Relaxed structures: LaTaO4

The amount of N in LaTaO4 was varied, by putting it in place of one O atom (site 1 of 4) in cells of 24 and 12 atoms. In each cell the atoms and the lattice relaxed.

N substituting for O (site 1 of 4) in LaTaO4 (Cmc21), 6.25% N, spin-polarized, relaxed in PBE (VASP):
24
Lattice="3.987 0.023 5.6514 -3.9909 0.0191 5.6541 1.9908 -7.4886 -0.0287" pbc="T T T"
O -0.005 -1.101 1.444
O 1.891 -2.921 2.44
O -0.016 -5.093 2.492
O 2.249 -0.396 3.103
La -0.022 -2.546 3.875
Ta -0.046 -6.23 4.018
Ta 4.026 -6.198 4.027
N 1.992 -6.199 4.092
O -0.02 -4.475 5.197
O 4.006 -4.504 5.212
O -2.083 -2.428 5.382
O 2.077 -2.443 5.354
O 3.729 -7.082 5.891
O 0.247 -7.05 5.92
La 2.003 -4.841 6.505
La -2.009 -4.764 6.602
Ta 1.973 -1.265 6.88
Ta -2.008 -1.224 6.9
O -0.003 -1.542 6.968
O 2.089 -2.941 8.057
O 0.009 -4.977 8.176
O 1.764 -0.424 8.782
La 0.003 -2.557 9.389
O 1.994 -6.154 10.122

N substituting for O (site 1 of 4) in LaTaO4 (Cmc21), 12.5% N, spin-polarized, relaxed in PBE (VASP):
12
Lattice="4.0161 0 0 0 0.0312 5.6617 2.008 -7.5409 -0.0414" pbc="T T T"
O 4.016 -7.152 0.247
La 2.008 -4.812 0.865
Ta 2.008 -1.278 1.245
O 4.016 -1.348 1.398
O 2.008 -2.972 2.437
O 4.016 -5.068 2.484
O 2.008 -0.426 3.122
La 4.016 -2.567 3.79
Ta 4.016 -6.239 3.991
N 2.008 -6.237 4.333
O 4.016 -4.496 5.178
O 2.008 -2.459 5.386
